Relaxed structures: CrAl3

A uniaxial stress strained CrAl3 along [001]. Positive strain is tensile. The atoms and the rest of the lattice relaxed, so that the only stress is the imposed one.

CrAl3 (I4/mmm), spin-polarized, not the ground state, relaxed in PBEsol (VASP):
{"group": "I4/mmm", "cell": {"a": 3.791, "c": 15.951}, "sites": [["Al", "4c", 0, 0.5, 0], ["Al", "4d", 0, 0.5, 0.25], ["Al", "4e", 0, 0, 0.3764], ["Cr", "4e", 0, 0, 0.1238]]}

CrAl3 (I4/mmm), spin-polarized, not the ground state, relaxed in LDA (our DFT code):
{"group": "I4/mmm", "cell": {"a": 3.74, "c": 15.771}, "sites": [["Al", "4c", 0, 0.5, 0], ["Al", "4d", 0, 0.5, 0.25], ["Al", "4e", 0, 0, 0.3763], ["Cr", "4e", 0, 0, 0.1242]]}

CrAl3 (I4/mmm), -2% uniaxial strain along [001], spin-polarized, not the ground state, relaxed in PBEsol (VASP):
{"group": "I4/mmm", "cell": {"a": 3.81, "c": 15.633}, "sites": [["Al", "4c", 0, 0.5, 0], ["Al", "4d", 0, 0.5, 0.25], ["Al", "4e", 0, 0, 0.3761], ["Cr", "4e", 0, 0, 0.1231]]}

CrAl3 (I4/mmm), -2% uniaxial strain along [001], spin-polarized, not the ground state, relaxed in LDA (our DFT code):
{"group": "I4/mmm", "cell": {"a": 3.76, "c": 15.454}, "sites": [["Al", "4c", 0, 0.5, 0], ["Al", "4d", 0, 0.5, 0.25], ["Al", "4e", 0, 0, 0.376], ["Cr", "4e", 0, 0, 0.1231]]}

CrAl3 (I4/mmm), -2% uniaxial strain along [001], spin-polarized, not the ground state, relaxed in r2SCAN (our DFT code) (doubtful):
{"group": "I4/mmm", "cell": {"a": 3.852, "c": 15.697}, "sites": [["Al", "4c", 0, 0.5, 0], ["Al", "4d", 0, 0.5, 0.25], ["Al", "4e", 0, 0, 0.3763], ["Cr", "4e", 0, 0, 0.1229]]}

CrAl3 (I4/mmm), -1% uniaxial strain along [001], spin-polarized, not the ground state, relaxed in PBEsol (VASP):
{"group": "I4/mmm", "cell": {"a": 3.8, "c": 15.792}, "sites": [["Al", "4c", 0, 0.5, 0], ["Al", "4d", 0, 0.5, 0.25], ["Al", "4e", 0, 0, 0.3763], ["Cr", "4e", 0, 0, 0.1235]]}

CrAl3 (I4/mmm), -1% uniaxial strain along [001], spin-polarized, not the ground state, relaxed in LDA (our DFT code):
{"group": "I4/mmm", "cell": {"a": 3.75, "c": 15.612}, "sites": [["Al", "4c", 0, 0.5, 0], ["Al", "4d", 0, 0.5, 0.25], ["Al", "4e", 0, 0, 0.3762], ["Cr", "4e", 0, 0, 0.1237]]}

CrAl3 (I4/mmm), -1% uniaxial strain along [001], spin-polarized, not the ground state, relaxed in r2SCAN (our DFT code) (doubtful):
{"group": "I4/mmm", "cell": {"a": 3.842, "c": 15.857}, "sites": [["Al", "4c", 0, 0.5, 0], ["Al", "4d", 0, 0.5, 0.25], ["Al", "4e", 0, 0, 0.3765], ["Cr", "4e", 0, 0, 0.1231]]}

CrAl3 (I4/mmm), +1% uniaxial strain along [001], spin-polarized, not the ground state, relaxed in PBEsol (VASP):
{"group": "I4/mmm", "cell": {"a": 3.783, "c": 16.111}, "sites": [["Al", "4c", 0, 0.5, 0], ["Al", "4d", 0, 0.5, 0.25], ["Al", "4e", 0, 0, 0.3766], ["Cr", "4e", 0, 0, 0.1242]]}

CrAl3 (I4/mmm), +1% uniaxial strain along [001], spin-polarized, not the ground state, relaxed in LDA (our DFT code):
{"group": "I4/mmm", "cell": {"a": 3.731, "c": 15.927}, "sites": [["Al", "4c", 0, 0.5, 0], ["Al", "4d", 0, 0.5, 0.25], ["Al", "4e", 0, 0, 0.3765], ["Cr", "4e", 0, 0, 0.1247]]}

CrAl3 (I4/mmm), +1% uniaxial strain along [001], spin-polarized, not the ground state, relaxed in r2SCAN (our DFT code) (doubtful):
{"group": "I4/mmm", "cell": {"a": 3.826, "c": 16.177}, "sites": [["Al", "4c", 0, 0.5, 0], ["Al", "4d", 0, 0.5, 0.25], ["Al", "4e", 0, 0, 0.3767], ["Cr", "4e", 0, 0, 0.1234]]}

CrAl3 (I4/mmm), +2% uniaxial strain along [001], spin-polarized, not the ground state, relaxed in PBEsol (VASP):
{"group": "I4/mmm", "cell": {"a": 3.775, "c": 16.271}, "sites": [["Al", "4c", 0, 0.5, 0], ["Al", "4d", 0, 0.5, 0.25], ["Al", "4e", 0, 0, 0.3767], ["Cr", "4e", 0, 0, 0.1245]]}

CrAl3 (I4/mmm), +2% uniaxial strain along [001], spin-polarized, not the ground state, relaxed in LDA (our DFT code):
{"group": "I4/mmm", "cell": {"a": 3.722, "c": 16.085}, "sites": [["Al", "4c", 0, 0.5, 0], ["Al", "4d", 0, 0.5, 0.25], ["Al", "4e", 0, 0, 0.3767], ["Cr", "4e", 0, 0, 0.1253]]}

CrAl3 (I4/mmm), +2% uniaxial strain along [001], spin-polarized, not the ground state, relaxed in r2SCAN (our DFT code) (doubtful):
{"group": "I4/mmm", "cell": {"a": 3.819, "c": 16.337}, "sites": [["Al", "4c", 0, 0.5, 0], ["Al", "4d", 0, 0.5, 0.25], ["Al", "4e", 0, 0, 0.3769], ["Cr", "4e", 0, 0, 0.1235]]}

CrAl3 (I4/mmm), +2% uniaxial strain along [001], other dimensions held, spin-polarized, not the ground state, relaxed in PBEsol (VASP):
{"group": "I4/mmm", "cell": {"a": 3.791, "c": 16.271}, "sites": [["Al", "4c", 0, 0.5, 0], ["Al", "4d", 0, 0.5, 0.25], ["Al", "4e", 0, 0, 0.3767], ["Cr", "4e", 0, 0, 0.1243]]}

CrAl3 (I4/mmm), +2% uniaxial strain along [001], other dimensions held, spin-polarized, not the ground state, relaxed in LDA (our DFT code):
{"group": "I4/mmm", "cell": {"a": 3.74, "c": 16.085}, "sites": [["Al", "4c", 0, 0.5, 0], ["Al", "4d", 0, 0.5, 0.25], ["Al", "4e", 0, 0, 0.3767], ["Cr", "4e", 0, 0, 0.125]]}

CrAl3 (I4/mmm), +2% uniaxial strain along [001], other dimensions held, spin-polarized, not the ground state, relaxed in r2SCAN (our DFT code):
{"group": "I4/mmm", "cell": {"a": 3.834, "c": 16.337}, "sites": [["Al", "4c", 0, 0.5, 0], ["Al", "4d", 0, 0.5, 0.25], ["Al", "4e", 0, 0, 0.3768], ["Cr", "4e", 0, 0, 0.1235]]}
